Orthorhombic Dy4Ni3Ge7P from first principles

The starting structure is that of Nd4Co3Ge8 (Pmm2), with Nd replaced by Dy, Co replaced by Ni, and the Ge on one of its sites replaced by P.

VASP relaxed the atoms and the lattice in PBE, with PBE PAW potentials (P, Ni_pv, Ge_d, Dy_3), a 520 eV cutoff, Gaussian smearing of 0.1 eV and 7×7×2 k-points along the computed cell's own vectors. The spins are collinear and spin–orbit coupling is left out, so no moment has an orbital part. An atom's moment is the part within a sphere round it, so the atoms' moments needn't add up to the cell's.

Computing times, on virtual CPUs of a shared server
Method | k-points | Work | Runs | Total CPU time
PBE (VASP) | 7×7×2 | 1 cell of 15 atoms, relaxed | 5 | 4 h
A total includes any relaxation, mostly from another method's geometry, and further runs for band edges, spin states, other properties or references, whose cells and meshes can differ.

The 4f electrons of Dy are frozen in the core, as in Dy³⁺, so no computed moment includes theirs. By Hund's rules the free ion has 10 μB, from spin and orbit together, and a crystal's field can lower that. The PBE formation energy is against the pure elements, each relaxed by the same method, and has no fitted corrections. In a test on known compounds, such values lay typically 0.05 eV per atom from measured enthalpies, and over 0.18 in one case of ten. It doesn't show whether the crystal is stable against other compounds.

The crystal is orthorhombic, Pmm2 (No. 25), with a = 4.088 Å, b = 4.133 Å, c = 16.310 Å. These and the sites are of the conventional cell, and the computed one has 15 atoms.

Element | Site | Position | Spin moment in PBE, without the 4f electrons of Dy (μB)
P | 1d | 1/2, 1/2, 0.7483 | 0.00
Ni | 1b | 0, 1/2, 0.8153 | 0.00
Ni | 1d | 1/2, 1/2, 0.1868 | 0.00
Ni | 1c | 1/2, 0, 0.6831 | 0.00
Ge | 1b | 0, 1/2, 0.2585 | 0.00
Ge | 1a | 0, 0, 0.7495 | 0.00
Ge | 1c | 1/2, 0, 0.2589 | 0.00
Ge | 1a | 0, 0, 0.4437 | 0.00
Ge | 1b | 0, 1/2, 0.9571 | 0.00
Ge | 1d | 1/2, 1/2, 0.0459 | 0.00
Ge | 1c | 1/2, 0, 0.5405 | 0.00
Dy | 1a | 0, 0, 0.1061 | 0.00
Dy | 1b | 0, 1/2, 0.6082 | 0.00
Dy | 1d | 1/2, 1/2, 0.3928 | 0.00
Dy | 1c | 1/2, 0, 0.8899 | 0.00

Net spin moment of the 15-atom cell, without the 4f electrons of Dy: PBE gives 0.00 μB
Formation energy: PBE gives −0.714 eV/atom
Volume: PBE gives 18.37 Å³ per atom

In PBE the state given has no atom with a moment of 0.1 μB or more, and no gap or one of under 0.1 eV. Its spins started with sizes of 1.5 μB on Ni. The crystal was first relaxed from a start with parallel spins, and two other patterns of signs were then tried at that geometry. Both ended with much the same moments as the first. An order that wasn't tried may lie lower. The relaxation kept the symmetry of the atoms and their starting spins. Any distortions of under 0.02 Å were then averaged out.